Relaxed structures: Fe2PtNi4

In Fe2PtNi4, every Pt atom was replaced by Mn, Co or Au. Each began in the structure of Fe2PtNi4, and the atoms and the lattice relaxed within its symmetry.

Fe2PtNi4 (Imm2), spin-polarized, relaxed in r2SCAN:
{"group": "Imm2", "cell": {"a": 2.583, "b": 3.538, "c": 18.003}, "sites": [["Fe", "2a", 0, 0, 0.7196], ["Fe", "2a", 0, 0, 0.8613], ["Ni", "2a", 0, 0, 0.2901], ["Ni", "2a", 0, 0, 0.4286], ["Ni", "2a", 0, 0, 0.5621], ["Ni", "2a", 0, 0, 0.9964], ["Pt", "2a", 0, 0, 0.1419]]}

Fe2MnNi4 (Imm2), spin-polarized, relaxed in r2SCAN (doubtful):
{"group": "Imm2", "cell": {"a": 2.582, "b": 3.388, "c": 18.27}, "sites": [["Fe", "2a", 0, 0, 0.7188], ["Fe", "2a", 0, 0, 0.862], ["Mn", "2a", 0, 0, 0.137], ["Ni", "2a", 0, 0, 0.2891], ["Ni", "2a", 0, 0, 0.43], ["Ni", "2a", 0, 0, 0.5653], ["Ni", "2a", 0, 0, 0.9979]]}

Fe2CoNi4 (Imm2), spin-polarized, relaxed in r2SCAN:
{"group": "Imm2", "cell": {"a": 2.476, "b": 3.496, "c": 17.701}, "sites": [["Co", "2a", 0, 0, 0.1394], ["Fe", "2a", 0, 0, 0.713], ["Fe", "2a", 0, 0, 0.8597], ["Ni", "2a", 0, 0, 0.0004], ["Ni", "2a", 0, 0, 0.2865], ["Ni", "2a", 0, 0, 0.4306], ["Ni", "2a", 0, 0, 0.5704]]}

Fe2AuNi4 (Imm2), spin-polarized, relaxed in r2SCAN:
{"group": "Imm2", "cell": {"a": 2.597, "b": 3.549, "c": 18.241}, "sites": [["Au", "2a", 0, 0, 0.1411], ["Fe", "2a", 0, 0, 0.7271], ["Fe", "2a", 0, 0, 0.861], ["Ni", "2a", 0, 0, 0.2914], ["Ni", "2a", 0, 0, 0.4272], ["Ni", "2a", 0, 0, 0.5578], ["Ni", "2a", 0, 0, 0.9944]]}

Fe2CoNi4 (Imm2), held on the lattice of Fe2PtNi4, spin-polarized, relaxed in PBEsol:
{"group": "Imm2", "cell": {"a": 2.558, "b": 3.531, "c": 17.704}, "sites": [["Co", "2a", 0, 0, 0.1416], ["Fe", "2a", 0, 0, 0.7122], ["Fe", "2a", 0, 0, 0.8592], ["Ni", "2a", 0, 0, 0.0006], ["Ni", "2a", 0, 0, 0.2858], ["Ni", "2a", 0, 0, 0.4291], ["Ni", "2a", 0, 0, 0.5714]]}

Fe2CoNi4 (Imm2), held on the lattice of Fe2PtNi4, spin-polarized, relaxed in r2SCAN:
{"group": "Imm2", "cell": {"a": 2.582, "b": 3.538, "c": 18.003}, "sites": [["Co", "2a", 0, 0, 0.1388], ["Fe", "2a", 0, 0, 0.7127], ["Fe", "2a", 0, 0, 0.8602], ["Ni", "2a", 0, 0, 0.0004], ["Ni", "2a", 0, 0, 0.2866], ["Ni", "2a", 0, 0, 0.4306], ["Ni", "2a", 0, 0, 0.5706]]}
